Relaxed structures from a DFT study of Sr on In's site in ZnInGaO4 (R3m)

They can include metastable forms and reference structures, such as a clean host or a free molecule. Learned potentials proposed many of the starting structures, and made any amorphous part.

A periodic cell (Ga9In8O36SrZn9, charge -1), relaxed in r2SCAN:
63
Lattice="-4.966 -8.6013 0 4.966 -8.6013 0 -1.6553 -4.7785 8.5883" pbc="T T T"
Zn -1.658 -14.343 0.017
Zn -1.658 -8.608 0.001
Zn 1.66 -8.599 0.014
Zn -3.315 -5.762 0.015
Zn -1.635 -2.851 0.018
O 1.64 -12.418 0.522
O -1.634 -6.696 0.547
O 0.017 -3.84 0.547
O -0.014 -15.331 0.592
O -1.661 -12.427 0.564
O 0.002 -9.554 0.563
O -3.336 -9.544 0.577
O 3.336 -9.524 0.593
O 1.646 -6.688 0.55
O 1.678 -14.327 2.442
O 3.315 -11.491 2.434
Ga -0.001 -15.269 2.545
O -1.677 -14.329 2.462
Ga -1.661 -12.427 2.534
Ga 1.655 -12.423 2.511
O -3.314 -11.485 2.464
O -0.001 -11.468 2.51
Ga -3.289 -9.569 2.546
Ga 3.292 -9.566 2.546
Ga 0.001 -9.55 2.533
O -1.641 -8.589 2.456
O 1.641 -8.584 2.467
Ga -1.645 -6.687 2.511
Ga 1.649 -6.685 2.516
O 0.002 -5.734 2.5
Ga 0.004 -3.831 2.511
O 0.006 -17.204 2.667
O -0.001 -15.039 4.427
O -4.969 -12.429 4.448
O -3.096 -9.679 4.435
O 3.094 -9.683 4.428
O -1.651 -6.688 4.448
O -3.319 -15.284 4.454
O -1.66 -12.428 4.476
O 1.66 -12.425 4.461
O -0.001 -9.55 4.475
Sr 0 -17.201 5.523
In 0.001 -11.466 5.536
In -0.001 -5.731 5.526
In -1.668 -14.315 5.569
In 1.662 -14.318 5.557
In -3.307 -11.484 5.569
In 3.299 -11.482 5.561
In -1.639 -8.597 5.573
In 1.631 -8.599 5.565
O -3.329 -13.385 6.62
O 0.002 -13.351 6.641
O -1.635 -10.525 6.624
O 1.633 -10.525 6.644
O -0.004 -7.624 6.618
O -1.649 -4.781 6.597
O -1.859 -16.13 6.668
O -4.975 -10.741 6.682
O -3.117 -7.521 6.684
Zn -1.653 -4.781 8.547
Zn -4.963 -16.241 8.586
Zn -1.682 -16.235 8.586
Zn -1.65 -10.517 8.573

A periodic cell (Ga9In8O36SrZn9, charge +1), relaxed in r2SCAN:
63
Lattice="-4.966 -8.6013 0 4.966 -8.6013 0 -1.6553 -4.7785 8.5883" pbc="T T T"
Zn -1.647 -8.57 0.003
Zn -3.273 -5.839 0.04
Zn -0.126 -11.441 0.117
Zn -1.57 -2.839 0.106
O 1.628 -12.438 0.43
O -0.041 -15.272 0.476
O -3.299 -9.574 0.465
O 1.701 -6.696 0.534
O -0.005 -9.52 0.568
O 3.188 -9.549 0.56
O -1.569 -6.673 0.561
O 0.114 -3.781 0.621
O -1.762 -12.489 0.691
O -0.084 -17.261 2.229
Ga 0.063 -15.38 2.381
O 1.674 -14.352 2.414
O 3.295 -11.505 2.448
Ga -3.348 -9.453 2.378
O 0.085 -5.703 2.449
Ga 1.645 -12.451 2.467
O 0.002 -11.477 2.451
Ga -0.021 -9.544 2.514
O -1.668 -8.585 2.482
Ga -1.577 -6.659 2.518
Ga 1.709 -6.685 2.519
Ga -1.652 -12.433 2.609
Ga 3.25 -9.575 2.551
O 1.617 -8.584 2.585
Ga 0.045 -3.791 2.558
O -1.51 -14.411 2.737
O -3.28 -11.289 2.804
O 0.629 -15.936 4.294
O -3.575 -8.649 4.297
O 1.611 -12.487 4.435
O -1.558 -6.626 4.429
O -1.681 -18.199 4.471
O -3.327 -15.256 4.464
O -4.986 -12.458 4.463
O -1.668 -12.455 4.527
O -0.094 -9.597 4.452
In 1.627 -8.613 5.429
In 1.749 -14.358 5.55
In -0.022 -11.492 5.53
In 3.286 -11.487 5.502
In -1.633 -8.518 5.542
In -1.793 -14.337 5.618
In -3.353 -11.566 5.558
In -0.007 -5.732 5.608
Sr -0.066 -17.211 6.263
O -0.029 -13.52 6.499
O -1.764 -10.468 6.533
O -3.35 -13.376 6.648
O 1.603 -10.522 6.556
O 0.027 -7.671 6.564
O -1.668 -4.752 6.609
O -4.948 -10.876 6.688
O -2.036 -16.08 6.756
O -2.986 -7.475 6.774
Zn -0.035 -13.382 8.518
Zn 1.651 -10.498 8.5
Zn 0.037 -7.639 8.487
Zn 3.218 -13.418 8.559
Zn -1.61 -10.458 8.576

A periodic cell (Ga9In8O36SrZn9, charge -1), relaxed in r2SCAN:
63
Lattice="-4.966 -8.6013 0 4.966 -8.6013 0 -1.6553 -4.7785 8.5883" pbc="T T T"
Zn -3.302 -5.761 0.004
Zn -1.612 -2.831 0.004
O -1.65 -12.416 0.538
O 1.657 -12.406 0.481
O -3.311 -9.537 0.542
O 0.017 -9.531 0.538
O -1.615 -6.689 0.524
O 1.668 -6.672 0.522
O 0.037 -3.826 0.526
O -0.009 -15.311 0.563
O 3.339 -9.508 0.564
O -1.66 -14.319 2.448
O 1.691 -14.319 2.409
O -3.298 -11.472 2.446
O 3.329 -11.476 2.409
O -1.629 -8.581 2.443
Ga 0.011 -15.265 2.52
Ga -1.646 -12.415 2.504
Ga 1.672 -12.415 2.477
O 0.018 -11.458 2.466
Ga -3.277 -9.558 2.521
Ga 0.014 -9.539 2.504
Ga 3.312 -9.547 2.521
O 1.656 -8.575 2.451
Ga -1.628 -6.68 2.487
Ga 1.663 -6.674 2.488
O 0.017 -5.723 2.465
Ga 0.02 -3.821 2.488
O 0.025 -17.196 2.602
O -3.305 -15.272 4.424
O 0.024 -15.059 4.405
O -4.951 -12.424 4.422
O -1.635 -12.412 4.444
O 1.678 -12.417 4.428
O -3.1 -9.655 4.415
O 3.139 -9.662 4.406
O 0.017 -9.549 4.445
O -1.63 -6.672 4.421
In -1.649 -14.304 5.525
In 1.683 -14.309 5.528
In -3.287 -11.474 5.533
In 0.022 -11.46 5.512
In 3.318 -11.477 5.529
In -1.62 -8.584 5.536
In 1.649 -8.586 5.524
In 0.018 -5.723 5.51
Sr 0.025 -17.19 5.582
O -1.86 -16.106 6.646
O -3.305 -13.372 6.581
O 0.02 -13.346 6.604
O -1.616 -10.512 6.594
O 1.655 -10.511 6.602
O 0.015 -7.62 6.582
O -1.633 -4.771 6.578
O -4.955 -10.757 6.669
O -3.074 -7.499 6.67
Zn -4.949 -16.229 8.547
Zn -3.3 -13.373 8.546
Zn -1.635 -10.502 8.544
Zn -1.64 -4.769 8.535
Zn -3.297 -19.102 8.563
Zn -1.672 -16.214 8.563
Zn 0.018 -13.359 8.564

A periodic cell (Ga25In24O100SrZn25, charge -1), relaxed in r2SCAN:
175
Lattice="-8.2766 -4.7785 8.5883 0 9.557 8.5883 -8.2766 4.7785 -8.5883" pbc="T T T"
Zn -8.277 4.779 -8.569
Ga -9.953 3.811 -6.024
Ga -6.6 3.811 -6.024
Ga -8.277 6.715 -6.025
O -8.276 4.779 -5.939
O -10.126 3.711 -4.135
O -6.429 3.713 -4.133
O -8.276 6.914 -4.134
In -13.248 1.909 -3.02
In -9.948 1.88 -3.021
In -6.607 1.879 -3.021
In -3.308 1.91 -3.022
In -11.623 4.782 -3.023
Sr -8.279 4.778 -2.982
In -4.929 4.782 -3.021
In -9.953 7.676 -3.023
In -6.601 7.678 -3.022
In -8.277 10.518 -3.02
O -4.942 2.854 -1.951
O -8.278 2.613 -1.902
O -11.613 2.853 -1.95
O -10.153 5.863 -1.905
O -6.402 5.863 -1.903
O -8.277 8.63 -1.949
Zn -13.246 -0.003 0.017
Zn -3.309 -0.003 0.016
Zn -8.277 2.831 0.016
Zn -14.902 2.868 0.017
Zn -11.592 2.866 0.005
Zn -4.962 2.865 0.004
Zn -1.652 2.867 0.016
Zn -9.964 5.753 0.012
Zn -6.59 5.753 0.016
Zn -8.278 8.606 0.005
Zn -9.934 11.473 0.017
Zn -6.62 11.473 0.017
O -8.279 4.78 0.52
O -13.245 1.911 0.556
O -9.949 1.896 0.575
O -6.605 1.896 0.575
O -3.309 1.911 0.557
O -11.609 4.774 0.575
O -4.944 4.773 0.575
O -9.938 7.668 0.575
O -6.617 7.669 0.575
O -8.277 10.515 0.558
Ga -11.582 -0.956 2.533
Ga -8.276 -0.959 2.53
Ga -4.971 -0.956 2.534
O -13.219 0.012 2.485
O -9.924 -0.004 2.515
O -6.628 -0.004 2.515
O -3.335 0.013 2.487
Ga -13.233 1.917 2.526
Ga -9.933 1.909 2.531
Ga -6.62 1.909 2.531
Ga -3.32 1.917 2.527
O -14.875 2.882 2.485
O -11.577 2.873 2.513
O -8.276 2.871 2.494
O -4.976 2.873 2.514
O -1.678 2.882 2.487
Ga -14.895 4.784 2.534
Ga -11.59 4.78 2.531
Ga -8.276 4.779 2.508
Ga -4.963 4.78 2.531
Ga -1.657 4.784 2.534
O -13.242 5.743 2.515
O -9.928 5.732 2.496
O -6.625 5.732 2.494
O -3.31 5.743 2.516
Ga -13.245 7.647 2.53
Ga -9.934 7.648 2.532
Ga -6.619 7.648 2.531
Ga -3.308 7.647 2.531
O -11.594 8.597 2.516
O -8.276 8.59 2.514
O -4.959 8.597 2.516
Ga -11.59 10.508 2.534
Ga -8.277 10.502 2.528
Ga -4.963 10.509 2.534
O -9.933 11.442 2.487
O -6.62 11.442 2.487
O -11.559 -0.961 4.484
O -8.278 -0.964 4.485
O -4.997 -0.962 4.485
O -13.225 1.924 4.465
O -9.923 1.914 4.476
O -6.632 1.914 4.477
O -3.331 1.923 4.467
O -14.89 4.809 4.484
O -11.583 4.787 4.476
O -8.277 4.779 4.467
O -4.973 4.787 4.477
O -1.665 4.809 4.485
O -9.937 7.637 4.477
O -6.619 7.637 4.476
O -13.251 7.651 4.484
O -3.304 7.651 4.485
O -11.609 10.491 4.485
O -8.278 10.491 4.468
O -4.947 10.491 4.485
In -11.585 2.87 5.55
In -8.278 2.87 5.549
In -9.931 5.733 5.548
In -6.624 5.734 5.55
In -8.277 -2.869 5.568
In -9.923 -0.003 5.557
In -6.633 -0.004 5.558
In -4.969 2.869 5.55
In -13.242 5.747 5.557
In -3.313 5.746 5.558
In -14.901 8.604 5.568
In -11.598 8.595 5.557
In -8.277 8.599 5.55
In -4.959 8.595 5.558
In -1.654 8.603 5.568
O -9.923 -1.916 6.632
O -6.633 -1.916 6.633
O -11.543 0.966 6.616
O -8.278 0.961 6.615
O -5.012 0.964 6.615
O -9.928 3.827 6.612
O -6.627 3.826 6.612
O -13.214 3.859 6.616
O -3.341 3.859 6.616
O -14.898 6.703 6.633
O -11.585 6.688 6.615
O -8.278 6.684 6.612
O -4.971 6.689 6.616
O -1.657 6.703 6.633
O -9.949 9.515 6.616
O -6.608 9.515 6.616
O -13.254 9.551 6.633
O -3.302 9.552 6.632
Zn -11.584 0.958 8.579
Zn -8.277 0.961 8.583
Zn -4.969 0.958 8.578
Zn -13.24 3.825 8.579
Zn -9.931 3.824 8.58
Zn -6.623 3.824 8.58
Zn -3.314 3.825 8.579
Zn -11.584 6.688 8.583
Zn -8.277 6.689 8.58
Zn -4.971 6.688 8.583
Zn -9.933 9.554 8.579
Zn -6.621 9.554 8.579
O -9.927 0.01 9.149
O -6.627 0.01 9.148
O -11.583 2.87 9.148
O -4.971 2.87 9.147
O -13.233 5.735 9.148
O -9.929 5.733 9.15
O -6.626 5.733 9.15
O -3.322 5.735 9.149
O -11.583 8.592 9.148
O -8.277 8.597 9.147
O -4.971 8.592 9.149
O -8.278 -2.88 9.183
O -8.277 2.872 9.15
O -14.911 8.609 9.183
O -1.644 8.609 9.183
O -8.276 0.96 11.104
Ga -8.276 2.868 11.122
O -9.929 3.824 11.102
O -6.623 3.824 11.102
Ga -9.932 5.734 11.122
Ga -6.621 5.734 11.122
O -11.584 6.688 11.103
O -8.276 6.688 11.102
O -4.969 6.688 11.104
O -8.278 2.873 13.076
O -9.929 5.732 13.076
O -6.627 5.732 13.076
O -8.278 4.779 15.223

A periodic cell (Ga9In8O36SrZn9, charge -1), relaxed in HSE06:
63
Lattice="-4.966 -8.6013 0 4.966 -8.6013 0 -1.6553 -4.7785 8.5883" pbc="T T T"
Zn 1.655 -8.596 0.011
Zn -3.316 -5.762 0.013
Zn 3.305 -5.737 0.012
Zn -1.634 -2.849 0.015
O 1.641 -12.417 0.521
O -0.017 -15.325 0.598
O -1.66 -12.424 0.568
O -0.001 -9.554 0.568
O -3.333 -9.546 0.582
O 3.331 -9.525 0.598
O -1.636 -6.695 0.552
O 1.648 -6.687 0.555
O 0.016 -3.837 0.552
O 1.678 -14.327 2.448
O 3.315 -11.491 2.444
Ga -0.003 -15.269 2.547
O -1.678 -14.328 2.47
Ga -1.661 -12.426 2.537
Ga 1.658 -12.425 2.515
O -3.314 -11.486 2.471
O 0.002 -11.469 2.514
Ga -3.289 -9.569 2.548
Ga 0 -9.551 2.537
Ga 3.29 -9.565 2.547
O -1.641 -8.589 2.467
O 1.638 -8.584 2.473
Ga -1.644 -6.688 2.514
Ga 1.647 -6.684 2.519
O 0.001 -5.734 2.498
Ga 0.004 -3.833 2.513
O 0.006 -17.205 2.675
O 0.001 -15.057 4.431
O -4.968 -12.431 4.449
O -3.11 -9.672 4.439
O 3.109 -9.675 4.431
O -1.65 -6.686 4.45
O -3.321 -15.285 4.454
O -1.657 -12.426 4.48
O 1.66 -12.426 4.467
O 0 -9.554 4.48
Sr 0.001 -17.202 5.526
In 0.003 -11.469 5.542
In -0.001 -5.733 5.524
In -1.669 -14.317 5.563
In 1.664 -14.319 5.556
In -3.306 -11.484 5.566
In 3.301 -11.483 5.558
In -1.639 -8.596 5.567
In 1.633 -8.599 5.561
O -3.328 -13.384 6.605
O 0.001 -13.357 6.632
O -1.636 -10.523 6.616
O 1.637 -10.523 6.633
O -0.003 -7.627 6.605
O -1.649 -4.781 6.595
O -1.843 -16.138 6.65
O -4.974 -10.727 6.669
O -3.128 -7.529 6.67
Zn -1.682 -16.232 8.578
Zn -3.315 -13.383 8.583
Zn -1.65 -10.516 8.571
Zn 0 -7.641 8.581
Zn -1.655 -4.779 8.554

A periodic cell (Ga9In8O36SrZn9, net moment 1 μB), relaxed in HSE06:
63
Lattice="-4.966 -8.6013 0 4.966 -8.6013 0 -1.6553 -4.7785 8.5883" pbc="T T T"
Zn 1.688 -8.588 0.002
Zn -3.316 -5.779 0.006
Zn 3.315 -5.769 0.003
Zn -1.62 -2.841 0.005
Zn -0.038 -11.448 0.158
O -1.68 -12.443 0.528
O 1.668 -12.432 0.51
O 0.002 -9.529 0.523
O -0.013 -15.329 0.601
O -3.335 -9.544 0.566
O 3.337 -9.529 0.601
O -1.629 -6.692 0.556
O 1.653 -6.69 0.55
O 0.013 -3.845 0.557
O -0.007 -11.463 2.341
O -3.304 -11.485 2.449
O -1.635 -8.6 2.447
O -1.678 -14.323 2.466
O 1.677 -14.338 2.465
Ga -1.681 -12.437 2.546
Ga 1.686 -12.442 2.504
O 3.323 -11.485 2.466
Ga -3.297 -9.565 2.538
Ga -0.002 -9.53 2.548
O 1.631 -8.589 2.462
Ga -1.635 -6.691 2.508
Ga 1.659 -6.692 2.521
O 0.023 -5.747 2.522
Ga 0.011 -3.84 2.509
Ga -0.004 -15.279 2.553
Ga 3.297 -9.56 2.553
O 0.005 -17.206 2.666
O -4.955 -12.435 4.438
O 1.626 -12.408 4.438
O -3.132 -9.66 4.433
O -1.64 -6.696 4.438
O -3.269 -15.317 4.487
O -0.025 -15.078 4.451
O -1.632 -12.402 4.461
O -0.006 -9.589 4.462
O 3.112 -9.64 4.451
In 1.669 -14.32 5.53
In 3.304 -11.487 5.53
In 0.003 -5.736 5.511
Sr 0.009 -17.207 5.587
In -1.659 -14.286 5.564
In -3.308 -11.479 5.555
In 0.004 -11.471 5.575
In -1.644 -8.598 5.556
In 1.61 -8.623 5.567
O -3.316 -13.387 6.587
O 0.007 -13.365 6.626
O -1.642 -10.52 6.611
O 1.646 -10.526 6.626
O 0.004 -7.637 6.589
O -1.654 -4.779 6.57
O -4.977 -10.75 6.665
O -3.109 -7.517 6.665
O -1.855 -16.13 6.802
Zn -1.66 -4.776 8.536
Zn -3.343 -13.362 8.563
Zn -1.646 -10.519 8.566
Zn -0.031 -7.63 8.567

A periodic cell (Ga9In8O36SrZn9, charge +1), relaxed in HSE06:
63
Lattice="-4.966 -8.6013 0 4.966 -8.6013 0 -1.6553 -4.7785 8.5883" pbc="T T T"
Zn -1.652 -8.577 0.016
Zn -3.279 -5.827 0.035
Zn -0.117 -11.448 0.108
Zn -1.579 -2.841 0.105
O 1.628 -12.437 0.428
O -0.035 -15.286 0.478
O -3.311 -9.564 0.474
O 1.688 -6.697 0.538
O -0.008 -9.531 0.571
O 3.201 -9.549 0.564
O -1.579 -6.675 0.566
O 0.101 -3.796 0.623
O -1.75 -12.479 0.685
O -0.089 -17.259 2.261
Ga 0.054 -15.377 2.376
O 1.668 -14.345 2.412
Ga -3.351 -9.457 2.378
Ga 1.647 -12.452 2.476
O 0.005 -11.479 2.478
O 3.293 -11.508 2.452
Ga -0.021 -9.541 2.52
O -1.667 -8.589 2.476
Ga -1.589 -6.663 2.524
Ga 1.705 -6.688 2.524
O 0.078 -5.709 2.47
Ga -1.655 -12.43 2.6
Ga 3.247 -9.576 2.554
O 1.617 -8.582 2.566
Ga 0.047 -3.791 2.556
O -1.519 -14.409 2.699
O -3.281 -11.29 2.762
O 0.671 -15.933 4.292
O -3.558 -8.609 4.296
O 1.615 -12.491 4.445
O -1.557 -6.627 4.433
O -1.713 -18.213 4.473
O -3.308 -15.26 4.47
O -1.68 -12.458 4.525
O -4.966 -12.441 4.463
O -0.089 -9.583 4.459
In -0.015 -11.489 5.503
In 3.284 -11.487 5.503
In 1.627 -8.617 5.452
In 1.754 -14.355 5.558
In -1.794 -14.336 5.644
In -3.351 -11.574 5.593
In -1.626 -8.513 5.554
In -0.006 -5.732 5.578
Sr -0.056 -17.205 6.229
O -0.031 -13.519 6.49
O -1.767 -10.466 6.512
O 1.593 -10.533 6.558
O 0.032 -7.658 6.565
O -1.656 -4.752 6.589
O -2.007 -16.098 6.738
O -3.359 -13.386 6.65
O -4.954 -10.851 6.675
O -2.989 -7.475 6.771
Zn -0.032 -13.389 8.529
Zn 3.221 -13.418 8.549
Zn 1.642 -10.505 8.513
Zn 0.027 -7.637 8.502
Zn -1.617 -10.47 8.58

A periodic cell (Ga9In8O36SrZn9, charge +1), relaxed in DD-RSH-CAM:
63
Lattice="-4.966 -8.6013 0 4.966 -8.6013 0 -1.6553 -4.7785 8.5883" pbc="T T T"
Zn -1.653 -8.583 0.035
Zn -3.281 -5.816 0.04
Zn 0.034 -5.697 0.009
Zn -0.108 -11.451 0.113
Zn -1.583 -2.841 0.11
O 1.629 -12.432 0.443
O -0.031 -15.29 0.484
O -3.315 -9.562 0.487
O -0.006 -9.536 0.581
O 3.21 -9.549 0.57
O -1.586 -6.677 0.573
O 1.685 -6.695 0.551
O 0.096 -3.799 0.631
O -1.744 -12.475 0.688
O -0.09 -17.258 2.274
Ga 0.057 -15.376 2.371
O 1.668 -14.341 2.404
O 3.293 -11.509 2.449
Ga -3.352 -9.455 2.378
Ga 1.649 -12.452 2.483
O 0.005 -11.48 2.487
Ga -0.02 -9.539 2.523
O -1.665 -8.59 2.465
Ga -1.596 -6.666 2.527
Ga 1.702 -6.688 2.529
O 0.072 -5.711 2.477
Ga -1.657 -12.431 2.598
Ga 3.244 -9.577 2.55
O 1.616 -8.58 2.553
Ga 0.044 -3.792 2.558
O -1.52 -14.409 2.677
O -3.284 -11.293 2.737
O 0.705 -15.925 4.272
O -3.535 -8.583 4.278
O 1.617 -12.492 4.448
O -1.556 -6.628 4.434
O -3.303 -15.26 4.471
O -1.688 -12.46 4.523
O -4.959 -12.438 4.464
O -0.086 -9.576 4.458
O 3.224 -9.626 4.466
In -0.018 -11.488 5.487
In 3.283 -11.491 5.504
In 1.623 -8.615 5.459
In 1.76 -14.354 5.561
In -3.351 -11.591 5.614
In -1.621 -8.507 5.559
In -0.005 -5.732 5.56
In -1.806 -14.327 5.659
Sr -0.053 -17.206 6.183
O -0.033 -13.521 6.48
O -1.772 -10.464 6.497
O 1.587 -10.538 6.552
O 0.032 -7.652 6.563
O -1.652 -4.754 6.58
O -1.994 -16.101 6.727
O -3.368 -13.394 6.657
O -4.957 -10.841 6.668
O -2.997 -7.477 6.764
Zn -0.028 -13.391 8.543
Zn 1.639 -10.509 8.52
Zn 0.023 -7.638 8.513
Zn 3.228 -13.415 8.557

A periodic cell (Ga9In8O36SrZn9, charge -1), relaxed in DD-RSH-CAM:
63
Lattice="-4.966 -8.6013 0 4.966 -8.6013 0 -1.6553 -4.7785 8.5883" pbc="T T T"
Zn 1.654 -8.594 0.016
Zn -3.314 -5.765 0.018
Zn 3.303 -5.736 0.018
Zn -1.631 -2.849 0.02
O 1.641 -12.417 0.53
O -0.016 -15.324 0.608
O -1.66 -12.423 0.578
O -0.002 -9.554 0.578
O -3.332 -9.546 0.59
O 3.33 -9.525 0.607
O -1.636 -6.695 0.563
O 1.648 -6.686 0.566
O 0.016 -3.837 0.562
O 1.679 -14.326 2.449
O 3.315 -11.492 2.445
Ga -0.003 -15.266 2.549
O -1.679 -14.327 2.471
Ga -1.661 -12.426 2.54
Ga 1.658 -12.425 2.518
O -3.314 -11.486 2.472
O 0.002 -11.469 2.512
Ga -0.001 -9.551 2.539
Ga 3.288 -9.566 2.549
O -1.64 -8.589 2.468
O 1.637 -8.584 2.474
Ga -1.644 -6.688 2.516
Ga 1.646 -6.684 2.522
O 0.001 -5.734 2.496
Ga 0.004 -3.833 2.516
Ga -3.287 -9.57 2.55
O 0.005 -17.205 2.668
O 0.001 -15.055 4.429
O -4.968 -12.433 4.447
O -3.108 -9.672 4.436
O 3.107 -9.676 4.428
O -1.648 -6.685 4.448
O -3.323 -15.284 4.452
O -1.657 -12.426 4.479
O 1.659 -12.425 4.467
O 0.001 -9.555 4.479
Sr 0.001 -17.202 5.518
In 0.003 -11.469 5.539
In -0.001 -5.733 5.519
In -1.669 -14.316 5.556
In 1.664 -14.318 5.551
In -3.306 -11.485 5.56
In 3.3 -11.484 5.552
In -1.638 -8.596 5.561
In 1.632 -8.599 5.555
O -1.846 -16.137 6.642
O -3.326 -13.384 6.594
O 0.001 -13.356 6.624
O -1.635 -10.523 6.609
O 1.636 -10.523 6.625
O -0.003 -7.629 6.593
O -1.65 -4.78 6.584
O -4.974 -10.731 6.661
O -3.125 -7.528 6.662
Zn -1.684 -16.231 8.582
Zn -3.314 -13.382 8.587
Zn -1.65 -10.516 8.575
Zn 0 -7.642 8.584
Zn -1.655 -4.779 8.557

A periodic cell (Ga9In8O36SrZn9, net moment 1 μB), relaxed in DD-RSH-CAM:
63
Lattice="-4.966 -8.6013 0 4.966 -8.6013 0 -1.6553 -4.7785 8.5883" pbc="T T T"
Zn 1.653 -8.597 0
Zn -3.307 -5.78 0.016
Zn 3.305 -5.736 0
Zn -1.614 -2.849 0.016
Zn 0.003 -11.47 0.21
O 1.673 -12.435 0.534
O -0.02 -15.314 0.605
O -1.67 -12.428 0.568
O -3.333 -9.545 0.574
O -0.005 -9.544 0.567
O 3.32 -9.53 0.604
O -1.63 -6.699 0.566
O 1.658 -6.692 0.56
O 0.02 -3.841 0.566
O 0.015 -11.477 2.444
Ga -0.002 -15.267 2.539
O -1.68 -14.318 2.5
O 1.681 -14.336 2.47
Ga -1.674 -12.417 2.524
Ga 1.682 -12.44 2.536
O -3.315 -11.476 2.465
O 3.324 -11.49 2.47
Ga -3.295 -9.566 2.538
Ga 3.289 -9.568 2.539
Ga -0.016 -9.545 2.523
O -1.651 -8.594 2.465
O 1.628 -8.589 2.5
Ga -1.638 -6.695 2.518
Ga 1.655 -6.69 2.51
O 0.018 -5.745 2.514
Ga 0.013 -3.836 2.518
O -0.002 -17.202 2.657
O -0.008 -15.078 4.438
O -1.65 -12.362 4.449
O -3.138 -9.657 4.44
O 3.121 -9.657 4.439
O -0.052 -9.593 4.449
O -3.273 -15.313 4.477
O -4.952 -12.441 4.454
O 1.654 -12.424 4.472
O -1.635 -6.694 4.454
In -1.65 -14.226 5.433
In 1.563 -8.661 5.433
Sr 0.027 -17.218 5.495
In 1.675 -14.319 5.549
In 3.307 -11.494 5.549
In 0.004 -5.737 5.518
In -3.313 -11.475 5.564
In 0.005 -11.471 5.565
In -1.651 -8.596 5.564
O -3.286 -13.418 6.571
O -0.014 -13.369 6.603
O -1.641 -10.52 6.607
O 1.64 -10.506 6.603
O 0.046 -7.647 6.571
O -1.644 -4.784 6.582
O -1.869 -16.123 6.739
O -4.978 -10.723 6.657
O -3.135 -7.53 6.657
Zn -3.319 -13.378 8.577
Zn 3.304 -13.377 8.558
Zn -1.647 -10.518 8.576
Zn -0.006 -7.64 8.577
